CaMn3Zr4O12 (Im-3)

The starting structure is that of CaCu3Ti4O12 (Im-3), with Cu replaced by Mn, and Ti replaced by Zr.

Method
VASP relaxed the atoms and the lattice in PBE+U, with PBE PAW potentials (O, Ca_pv, Mn_pv, Zr_sv), a 520 eV cutoff, Gaussian smearing of 0.05 eV, U = 3.9 eV on Mn d and 4×4×4 k-points along the computed cell's own vectors. r2SCAN was run once at that geometry, with no U, from the same starting spins. The spins are collinear and spin–orbit coupling is left out, so no moment has an orbital part. An atom's moment is the part within a sphere round it, so the atoms' moments needn't add up to the cell's. In a test, such moments on V to Ni lay typically 0.2 to 0.4 μB from measured ordered moments. In a test, a search of spin orders like the one below ended with antiparallel spins for three in four known antiferromagnets, and with parallel ones for seven in eight ferromagnets.

Computing times, on virtual CPUs of a shared server
Method | k-points | Work | Runs | Total CPU time
PBE+U (VASP) | 4×4×4 | 1 cell of 20 atoms, relaxed | 5 | 56 min
r2SCAN (VASP) | 4×4×4 | 1 cell of 20 atoms, fixed geometry | 1 | 30 min
A total includes any relaxation, mostly from another method's geometry, and further runs for band edges, spin states, other properties or references, whose cells and meshes can differ.

A machine-learned potential finds that the relaxed structure, once disturbed, distorts and gains about 9 meV per atom or more. The PBE+U formation energy is against the pure elements, each relaxed by the same method but with no U on Mn. It includes the fitted corrections of Wang et al. (2021) that the Materials Project uses: −0.687 eV for each O and −1.668 eV for each Mn. In a test on known compounds, such values lay typically 0.05 eV per atom from measured enthalpies, and over 0.18 in one case of ten. It doesn't show whether the crystal is stable against other compounds.

Results
Net spin moment of the 20-atom cell: PBE+U gives 5.00 μB, r2SCAN gives 5.00 μB
Formation energy: PBE+U gives −3.238 eV/atom
Volume: PBE+U gives 12.66 Å³ per atom

In PBE+U the state given has antiparallel spins that don't cancel, and a gap at the computed k-points. Its spins started with sizes of 5 μB on Mn. The crystal was first relaxed from a start with parallel spins, and one other pattern of signs was then tried at that geometry. That lay 4 meV per atom of Mn below the first state, so it was relaxed in its turn and is the one given. The first had parallel spins, with a net moment of 15.00 μB for this cell. So small a difference leaves the true order open. The relaxation kept the symmetry of the atoms and their starting spins. Any distortions of under 0.02 Å were then averaged out.

Structure
The crystal is cubic (Im-3). Its 20-atom cell in POSCAR format:
CaMn3Zr4O12
1.0
-3.9855 3.9855 3.9855
3.9855 -3.9855 3.9855
3.9855 3.9855 -3.9855
O Ca Mn Zr
12 1 3 4
Direct
0.8796 0.1801 0.6995
0.1801 0.3005 0.4807
0.1204 0.8199 0.3005
0.8199 0.3005 0.1204
0.4807 0.1801 0.3005
0.3005 0.1204 0.8199
0.6995 0.5193 0.8199
0.1801 0.6995 0.8796
0.5193 0.8199 0.6995
0.3005 0.4807 0.1801
0.6995 0.8796 0.1801
0.8199 0.6995 0.5193
0 0 0
0.5 0 0.5
0.5 0.5 0
0 0.5 0.5
0.5 0.5 0.5
0 0.5 0
0 0 0.5
0.5 0 0

Spin moments in μB, in the same order of atoms:
PBE+U: 0.00 0.00 0.00 0.00 0.00 0.02 0.02 0.00 0.00 0.02 0.02 0.00 0.01 4.60 4.60 −4.60 0.01 0.01 0.01 0.01
r2SCAN: 0.01 −0.01 0.01 −0.01 0.01 0.04 0.04 −0.01 0.01 0.04 0.04 −0.01 0.01 4.52 4.52 −4.52 0.01 0.01 0.01 0.01